Relaxed structures: InSb

In InSb, one Sb atom in 16 was replaced by Ge or Sn. All runs used one cell of 32 atoms, in which the atoms and the lattice relaxed.

InSb (F-43m), relaxed in PW91 (SIESTA):
{"group": "F-43m", "cell": {"a": 6.655}, "sites": [["In", "4a", 0, 0, 0], ["Sb", "4d", 0.25, 0.25, 0.75]]}

Ge substituting for Sb in InSb (F-43m), 1 in 16, relaxed in PBE (VASP):
{"group": "I-43m", "cell": {"a": 13.21}, "sites": [["Ge", "2a", 0, 0, 0], ["In", "8c", 0.1169, 0.1169, 0.1169], ["In", "24g", 0.1257, 0.1257, 0.6258], ["Sb", "6b", 0, 0, 0.5], ["Sb", "24g", 0.0015, 0.2483, 0.2483]]}

Ge substituting for Sb in InSb (F-43m), 1 in 16, relaxed in r2SCAN (VASP):
{"group": "I-43m", "cell": {"a": 13.045}, "sites": [["Ge", "2a", 0, 0, 0], ["In", "8c", 0.1166, 0.1166, 0.1166], ["In", "24g", 0.1257, 0.3743, 0.3743], ["Sb", "6b", 0, 0, 0.5], ["Sb", "24g", 0.0015, 0.2482, 0.2482]]}

Ge substituting for Sb in InSb (F-43m), 1 in 16, relaxed in PW91 (SIESTA):
{"group": "I-43m", "cell": {"a": 13.254}, "sites": [["Ge", "2a", 0, 0, 0], ["In", "8c", 0.1169, 0.1169, 0.1169], ["In", "24g", 0.1256, 0.1256, 0.6258], ["Sb", "6b", 0, 0, 0.5], ["Sb", "24g", 0.0015, 0.2483, 0.2483]]}

Sn substituting for Sb in InSb (F-43m), 1 in 16, relaxed in PBE (VASP):
{"group": "I-43m", "cell": {"a": 13.269}, "sites": [["In", "8c", 0.1231, 0.1231, 0.1231], ["In", "24g", 0.1247, 0.1247, 0.6258], ["Sb", "6b", 0, 0, 0.5], ["Sb", "24g", 0.0011, 0.2501, 0.2501], ["Sn", "2a", 0, 0, 0]]}

Sn substituting for Sb in InSb (F-43m), 1 in 16, relaxed in PW91 (SIESTA):
{"group": "I-43m", "cell": {"a": 13.31}, "sites": [["In", "8c", 0.1229, 0.1229, 0.1229], ["In", "24g", 0.1248, 0.1248, 0.6257], ["Sb", "6b", 0, 0, 0.5], ["Sb", "24g", 0.001, 0.25, 0.25], ["Sn", "2a", 0, 0, 0]]}
